Relaxed structures: BaGeO3

Biaxial strain was applied to BaGeO3 in the (11-20) plane. Positive strain is tensile. Indices refer to the conventional cell of the ordered crystal (R-3). The atoms and the rest of the lattice relaxed, so that the only stress is the imposed one.

BaGeO3 (R-3), relaxed in PBEsol:
{"group": "R-3", "cell": {"a": 5.308, "c": 17.199}, "sites": [["Ba", "6c", 0, 0, 0.1245], ["Ge", "6c", 0, 0, 0.3364], ["O", "18f", 0.0045, 0.5731, 0.9341]]}

BaGeO3 (R-3), -0.5% biaxial strain in the (11-20) plane, relaxed in r2SCAN:
{"group": "P-1", "cell": {"a": 5.289, "b": 5.29, "c": 6.531, "alpha": 113.87, "beta": 90.07, "gamma": 119.56}, "sites": [["Ba", "2i", 0.1256, 0.2484, 0.3723], ["Ge", "2i", 0.3364, 0.6729, 0.0088], ["O", "2i", 0.0608, 0.6974, 0.1948], ["O", "2i", 0.3627, 0.8675, 0.8056], ["O", "2i", 0.4967, 0.5571, 0.1949]]}

BaGeO3 (R-3), -0.5% biaxial strain in the (11-20) plane, relaxed in PBEsol:
{"group": "P-1", "cell": {"a": 5.293, "b": 5.295, "c": 6.466, "alpha": 114.15, "beta": 90.07, "gamma": 119.55}, "sites": [["Ba", "2i", 0.1261, 0.2492, 0.3736], ["Ge", "2i", 0.3365, 0.6733, 0.0094], ["O", "2i", 0.0614, 0.6993, 0.199], ["O", "2i", 0.3615, 0.864, 0.8015], ["O", "2i", 0.499, 0.5604, 0.1992]]}

BaGeO3 (R-3), +0.5% biaxial strain in the (11-20) plane, relaxed in r2SCAN:
{"group": "P-1", "cell": {"a": 5.284, "b": 5.317, "c": 6.579, "alpha": 90.34, "beta": 113.41, "gamma": 119.75}, "sites": [["Ba", "2i", 0.249, 0.1251, 0.3713], ["Ge", "2i", 0.3279, 0.6643, 0.9919], ["O", "2i", 0.1318, 0.6388, 0.1925], ["O", "2i", 0.3015, 0.9392, 0.8076], ["O", "2i", 0.4453, 0.5048, 0.8071]]}

BaGeO3 (R-3), +0.5% biaxial strain in the (11-20) plane, relaxed in PBEsol:
{"group": "P-1", "cell": {"a": 5.287, "b": 5.321, "c": 6.513, "alpha": 90.34, "beta": 113.69, "gamma": 119.74}, "sites": [["Ba", "2i", 0.2501, 0.1257, 0.373], ["Ge", "2i", 0.3274, 0.664, 0.9912], ["O", "2i", 0.135, 0.6402, 0.1966], ["O", "2i", 0.2993, 0.9385, 0.8035], ["O", "2i", 0.4428, 0.503, 0.803]]}

BaGeO3 (R-3), +1% biaxial strain in the (11-20) plane, relaxed in r2SCAN:
{"group": "P-1", "cell": {"a": 5.263, "b": 5.33, "c": 6.591, "alpha": 90.68, "beta": 113.01, "gamma": 119.49}, "sites": [["Ba", "2i", 0.25, 0.1264, 0.3707], ["Ge", "2i", 0.3281, 0.6646, 0.9922], ["O", "2i", 0.1306, 0.64, 0.1914], ["O", "2i", 0.3012, 0.9391, 0.8089], ["O", "2i", 0.4467, 0.5051, 0.8078]]}

BaGeO3 (R-3), +1% biaxial strain in the (11-20) plane, relaxed in PBEsol:
{"group": "P-1", "cell": {"a": 5.267, "b": 5.334, "c": 6.525, "alpha": 90.69, "beta": 113.28, "gamma": 119.48}, "sites": [["Ba", "2i", 0.2512, 0.1269, 0.3725], ["Ge", "2i", 0.3276, 0.6644, 0.9915], ["O", "2i", 0.1336, 0.6415, 0.1954], ["O", "2i", 0.2992, 0.9385, 0.8047], ["O", "2i", 0.4445, 0.5035, 0.8038]]}

BaGeO3 (R-3), +1% biaxial strain in the (11-20) plane, other dimensions held, relaxed in r2SCAN:
{"group": "P-1", "cell": {"a": 5.304, "b": 5.344, "c": 6.622, "alpha": 66.33, "beta": 66.39, "gamma": 60.25}, "sites": [["Ba", "2i", 0.1213, 0.1248, 0.63], ["Ge", "2i", 0.336, 0.3358, 0.9921], ["O", "2i", 0.0598, 0.64, 0.8088], ["O", "2i", 0.3612, 0.5064, 0.1916], ["O", "2i", 0.4925, 0.0607, 0.8084]]}

BaGeO3 (R-3), +1% biaxial strain in the (11-20) plane, other dimensions held, relaxed in PBEsol:
{"group": "P-1", "cell": {"a": 5.308, "b": 5.348, "c": 6.555, "alpha": 66.05, "beta": 66.11, "gamma": 60.25}, "sites": [["Ba", "2i", 0.122, 0.1253, 0.6281], ["Ge", "2i", 0.3362, 0.336, 0.9913], ["O", "2i", 0.0607, 0.6416, 0.8048], ["O", "2i", 0.3594, 0.5048, 0.1957], ["O", "2i", 0.4943, 0.0613, 0.8043]]}
